Relaxed structures: Pb3SnS4

One point defect at a time was put into Pb3SnS4: S-on-Sn antisite; S vacancy (next to 5 Pb and 1 Sn). The perfect cell has 32 atoms. Its lattice was held, and the atoms relaxed.

A neutral S-on-Sn antisite in Pb3SnS4 (P4/mmm), 32-atom cell, spin-polarized, relaxed in PBE (VASP):
{"group": "I4/mmm", "cell": {"a": 8.435, "c": 23.94}, "sites": [["Pb", "4d", 0, 0.5, 0.25], ["Pb", "4e", 0, 0, 0.2484], ["Pb", "16m", 0.2482, 0.2482, 0.1231], ["S", "2a", 0, 0, 0], ["S", "4e", 0, 0, 0.1302], ["S", "4e", 0, 0, 0.3851], ["S", "8f", 0.25, 0.25, 0.25], ["S", "8g", 0, 0.5, 0.1223], ["S", "8h", 0.2217, 0.2217, 0.5], ["Sn", "2b", 0, 0, 0.5], ["Sn", "4c", 0, 0.5, 0]]}

A neutral S vacancy (next to 5 Pb and 1 Sn) in Pb3SnS4 (P4/mmm), 32-atom cell, relaxed in PBE (VASP):
{"group": "I4mm", "cell": {"a": 8.435, "c": 23.94}, "sites": [["Pb", "2a", 0, 0, 0.2352], ["Pb", "2a", 0, 0, 0.7458], ["Pb", "4b", 0, 0.5, 0.248], ["Pb", "8c", 0.2463, 0.2463, 0.1255], ["Pb", "8c", 0.2483, 0.2483, 0.3766], ["S", "2a", 0, 0, 0.3825], ["S", "2a", 0, 0, 0.6274], ["S", "2a", 0, 0, 0.886], ["S", "4b", 0, 0.5, 0.1276], ["S", "4b", 0, 0.5, 0.3815], ["S", "8c", 0.2489, 0.2489, 0.2483], ["S", "8c", 0.2499, 0.2499, 0.9987], ["Sn", "2a", 0, 0, 0.4965], ["Sn", "2a", 0, 0, 0.9979], ["Sn", "4b", 0, 0.5, 0.4976]]}
